Tetragonal Mn2FeNi from first principles

The starting structure is a calculated one from the Alexandria database (agm004211072).

The DFT code relaxed the cell in PBEsol, with the DFT code's soft PAW datasets, plane waves to 420 eV, Gaussian smearing of 0.1 eV. That geometry also served for the hybrid HSE06. A copy was also relaxed with the machine-learned potential SevenNet-l3i5 and r2SCAN.

Computing times, on virtual CPUs of a shared AMD EPYC server
Method | k-points | One run
PBEsol | 16×16×16 | 88 s on 2 CPUs
r2SCAN | 16×16×16 | 2.7 min on 1 CPU
HSE06 | 15×15×15 | 2.3 min on 16 CPUs
SevenNet-l3i5 | n/a | under 1 s on 1 CPU
PBEsol+DMFT (w2dynamics) | 10×10×10 | not given
One run is the wall time to compute the 4-atom cell from scratch, at fixed geometry with those k-points, plus any analysis of its bands, orbitals and charges, which differs between methods. DMFT's k-points and times are for primitive cells, which can have fewer atoms, and one run covers its bands and all the iterations of its loop.

The formation energy's elemental references include antiferromagnetic fcc Mn. The Fermi velocity is from interpolated bands, which at times puts it 10 to 20% too low. HSE06 tends to make a metal's bands too wide and its moments too large, so a GGA is often nearer to measurement. The density of states is a broadened average over interpolated bands, and can be 20% or more from the value at the Fermi level itself. Bulk Mn2FeNi was computed with parallel spins. At its relaxed geometry under PBEsol, the lower of two antiparallel starts ends about 50 meV per magnetic atom higher, and no other order was tried.

Property | Method and value
Formation energy (eV/atom) | SevenNet-l3i5 gives −0.039
Spin moment per atom (μB) | HSE06 gives 1.96, r2SCAN gives 2.69
Volume per atom (Å³) | SevenNet-l3i5 gives 11.23
Bulk modulus (GPa) | SevenNet-l3i5 gives 178
Density of states at E_F (states/eV per atom) | HSE06 gives 0.27, r2SCAN gives 0.80
Mean Fermi velocity (10⁵ m/s) | r2SCAN gives 3.2

Dynamical mean-field theory (PBEsol+DMFT in w2dynamics; U = 6.6 eV and J = 0.82 eV on Fe d; U = 6 eV and J = 0.76 eV on Mn d; U = 8.5 eV and J = 0.93 eV on Ni d) describes the paramagnet at 600 K. Such results depend on U and J. The paramagnet is a metal whose quasiparticles are damped, so its mass enhancement is rough. It has a mass enhancement of 2.8 and unscreened d moments of up to 1.6 μB.

At 0 K, PBEsol finds no imaginary vibration at the zone centre, though r2SCAN finds it unstable against strain.

{"space_group": "I-4m2 (No. 119)", "abc_angstrom": [3.499, 3.499, 7.001], "angles": [90, 90, 90], "sites": [["Mn", "2a", 0, 0, 0], ["Mn", "2c", 0, 0.5, 0.25], ["Fe", "2b", 0, 0, 0.5], ["Ni", "2d", 0.5, 0, 0.25]]}